Relaxed structures: ScB2N3

Biaxial strain was applied to ScB2N3 in the (001) plane. Positive strain is tensile. Indices refer to the conventional cell of the ordered crystal (Cm). The atoms and the rest of the lattice relaxed, so that the only stress is the imposed one.

ScB2N3 (Cm), relaxed in PBE (VASP):
{"group": "Cm", "cell": {"a": 10.821, "b": 2.689, "c": 7.472, "beta": 103.43}, "sites": [["B", "2a", 0.0507, 0, 0.3461], ["B", "2a", 0.1421, 0.5, 0.9184], ["B", "2a", 0.2377, 0.5, 0.5299], ["B", "2a", 0.4518, 0, 0.6114], ["N", "2a", 0.012, 0.5, 0.8172], ["N", "2a", 0.1345, 0.5, 0.3726], ["N", "2a", 0.2124, 0, 0.9684], ["N", "2a", 0.2966, 0, 0.6016], ["N", "2a", 0.4455, 0.5, 0.1697], ["N", "2a", 0.4678, 0.5, 0.5007], ["Sc", "2a", 0.3317, 0, 0.267], ["Sc", "2a", 0.3837, 0.5, 0.897]]}

ScB2N3 (Cm), +0.5% biaxial strain in the (001) plane, relaxed in PBE (VASP):
{"group": "Cm", "cell": {"a": 10.874, "b": 2.702, "c": 7.464, "beta": 103.74}, "sites": [["B", "2a", 0.0502, 0, 0.3472], ["B", "2a", 0.1423, 0.5, 0.9182], ["B", "2a", 0.2381, 0.5, 0.529], ["B", "2a", 0.4516, 0, 0.6118], ["N", "2a", 0.0119, 0.5, 0.8185], ["N", "2a", 0.1334, 0.5, 0.3738], ["N", "2a", 0.2125, 0, 0.9674], ["N", "2a", 0.2974, 0, 0.6002], ["N", "2a", 0.4451, 0.5, 0.1698], ["N", "2a", 0.4679, 0.5, 0.5013], ["Sc", "2a", 0.3323, 0, 0.2663], ["Sc", "2a", 0.384, 0.5, 0.8963]]}

ScB2N3 (Cm), +1% biaxial strain in the (001) plane, relaxed in PBE (VASP):
{"group": "Cm", "cell": {"a": 10.929, "b": 2.716, "c": 7.456, "beta": 104.08}, "sites": [["B", "2a", 0.0496, 0, 0.3484], ["B", "2a", 0.1425, 0.5, 0.918], ["B", "2a", 0.2385, 0.5, 0.528], ["B", "2a", 0.4515, 0, 0.6122], ["N", "2a", 0.0118, 0.5, 0.8198], ["N", "2a", 0.1322, 0.5, 0.3752], ["N", "2a", 0.2125, 0, 0.9665], ["N", "2a", 0.2982, 0, 0.5988], ["N", "2a", 0.4446, 0.5, 0.1699], ["N", "2a", 0.4679, 0.5, 0.5019], ["Sc", "2a", 0.3331, 0, 0.2656], ["Sc", "2a", 0.3843, 0.5, 0.8955]]}

ScB2N3 (Cm), +1.5% biaxial strain in the (001) plane, relaxed in PBE (VASP):
{"group": "Cm", "cell": {"a": 10.983, "b": 2.729, "c": 7.448, "beta": 104.42}, "sites": [["B", "2a", 0.0491, 0, 0.3497], ["B", "2a", 0.1427, 0.5, 0.9179], ["B", "2a", 0.2387, 0.5, 0.5272], ["B", "2a", 0.4514, 0, 0.6125], ["N", "2a", 0.0118, 0.5, 0.8209], ["N", "2a", 0.131, 0.5, 0.3767], ["N", "2a", 0.2126, 0, 0.9657], ["N", "2a", 0.2989, 0, 0.5976], ["N", "2a", 0.4443, 0.5, 0.17], ["N", "2a", 0.4678, 0.5, 0.5025], ["Sc", "2a", 0.3338, 0, 0.2648], ["Sc", "2a", 0.3847, 0.5, 0.8946]]}

ScB2N3 (Cm), +1.5% biaxial strain in the (001) plane, other dimensions held, relaxed in PBE (VASP):
{"group": "Cm", "cell": {"a": 10.981, "b": 2.729, "c": 7.478, "beta": 103.59}, "sites": [["B", "2a", 0.0498, 0, 0.3494], ["B", "2a", 0.1418, 0.5, 0.9168], ["B", "2a", 0.2385, 0.5, 0.5274], ["B", "2a", 0.4509, 0, 0.6117], ["N", "2a", 0.0114, 0.5, 0.8189], ["N", "2a", 0.1322, 0.5, 0.3766], ["N", "2a", 0.2116, 0, 0.9657], ["N", "2a", 0.2983, 0, 0.5966], ["N", "2a", 0.4454, 0.5, 0.1709], ["N", "2a", 0.4677, 0.5, 0.5018], ["Sc", "2a", 0.3339, 0, 0.2668], ["Sc", "2a", 0.3853, 0.5, 0.8973]]}
